Relaxed structures: W7Nb

A uniaxial stress strained W7Nb along [100]. Positive strain is tensile. The atoms and the rest of the lattice relaxed, so that the only stress is the imposed one.

W7Nb (P-4m2), relaxed in LAK (VASP):
{"group": "P-4m2", "cell": {"a": 5.109, "c": 5.113}, "sites": [["Nb", "1d", 0, 0, 0.5], ["W", "1a", 0, 0, 0], ["W", "2g", 0, 0.5, 0.2443], ["W", "4k", 0.2505, 0.5, 0.7479]]}

W7Nb (P-4m2), -0.8% uniaxial strain along [100], relaxed in PBEsol (Quantum ESPRESSO):
{"group": "Pmm2", "cell": {"a": 5.018, "b": 5.067, "c": 5.047}, "sites": [["Nb", "1a", 0, 0, 0.5], ["W", "1a", 0, 0, 0.0001], ["W", "1b", 0, 0.5, 0.2454], ["W", "1c", 0.5, 0, 0.7547], ["W", "2f", 0.2503, 0.5, 0.7477], ["W", "2h", 0.5, 0.2504, 0.2522]]}

W7Nb (P-4m2), -0.8% uniaxial strain along [100], relaxed in LAK (VASP):
{"group": "Pmm2", "cell": {"a": 5.068, "b": 5.118, "c": 5.121}, "sites": [["Nb", "1a", 0, 0, 0.5], ["W", "1a", 0, 0, 0.9999], ["W", "1b", 0, 0.5, 0.2445], ["W", "1c", 0.5, 0, 0.7558], ["W", "2f", 0.2505, 0.5, 0.7479], ["W", "2h", 0.5, 0.2507, 0.2521]]}

W7Nb (P-4m2), +0.8% uniaxial strain along [100], relaxed in PBEsol (Quantum ESPRESSO):
{"group": "Pmm2", "cell": {"a": 5.05, "b": 5.099, "c": 5.029}, "sites": [["Nb", "1a", 0, 0, 0.5], ["W", "1a", 0, 0, 0.0001], ["W", "1b", 0, 0.5, 0.2455], ["W", "1c", 0.5, 0, 0.7546], ["W", "2f", 0.2504, 0.5, 0.7477], ["W", "2h", 0.5, 0.2504, 0.2522]]}

W7Nb (P-4m2), +0.8% uniaxial strain along [100], relaxed in LAK (VASP):
{"group": "Pmm2", "cell": {"a": 5.1, "b": 5.149, "c": 5.104}, "sites": [["Nb", "1a", 0, 0, 0.5], ["W", "1a", 0, 0, 0.9999], ["W", "1b", 0, 0.5, 0.2445], ["W", "1c", 0.5, 0, 0.7558], ["W", "2f", 0.2504, 0.5, 0.7478], ["W", "2h", 0.5, 0.2506, 0.2521]]}

W7Nb (P-4m2), +1.6% uniaxial strain along [100], relaxed in PBEsol (Quantum ESPRESSO):
{"group": "Pmm2", "cell": {"a": 5.042, "b": 5.139, "c": 5.021}, "sites": [["Nb", "1a", 0, 0, 0.5], ["W", "1a", 0, 0, 0.0001], ["W", "1b", 0, 0.5, 0.2455], ["W", "1c", 0.5, 0, 0.7547], ["W", "2f", 0.2504, 0.5, 0.7477], ["W", "2h", 0.5, 0.2505, 0.2521]]}

W7Nb (P-4m2), +1.6% uniaxial strain along [100], relaxed in LAK (VASP):
{"group": "Pmm2", "cell": {"a": 5.091, "b": 5.19, "c": 5.096}, "sites": [["Nb", "1a", 0, 0, 0.5], ["W", "1a", 0, 0, 0.9997], ["W", "1b", 0, 0.5, 0.2447], ["W", "1c", 0.5, 0, 0.7559], ["W", "2f", 0.2503, 0.5, 0.7478], ["W", "2h", 0.5, 0.2507, 0.2521]]}

W7Nb (P-4m2), +1.6% uniaxial strain along [100], other dimensions held, relaxed in PBEsol (Quantum ESPRESSO):
{"group": "Pmm2", "cell": {"a": 5.058, "b": 5.139, "c": 5.038}, "sites": [["Nb", "1a", 0, 0, 0.5], ["W", "1a", 0, 0, 0.0001], ["W", "1b", 0, 0.5, 0.2455], ["W", "1c", 0.5, 0, 0.7547], ["W", "2f", 0.2504, 0.5, 0.7477], ["W", "2h", 0.5, 0.2505, 0.2522]]}

W7Nb (P-4m2), +1.6% uniaxial strain along [100], other dimensions held, relaxed in LAK (VASP):
{"group": "Pmm2", "cell": {"a": 5.109, "b": 5.19, "c": 5.113}, "sites": [["Nb", "1a", 0, 0, 0.5], ["W", "1a", 0, 0, 0.9998], ["W", "1b", 0, 0.5, 0.2446], ["W", "1c", 0.5, 0, 0.7559], ["W", "2f", 0.2504, 0.5, 0.7478], ["W", "2h", 0.5, 0.2507, 0.2521]]}
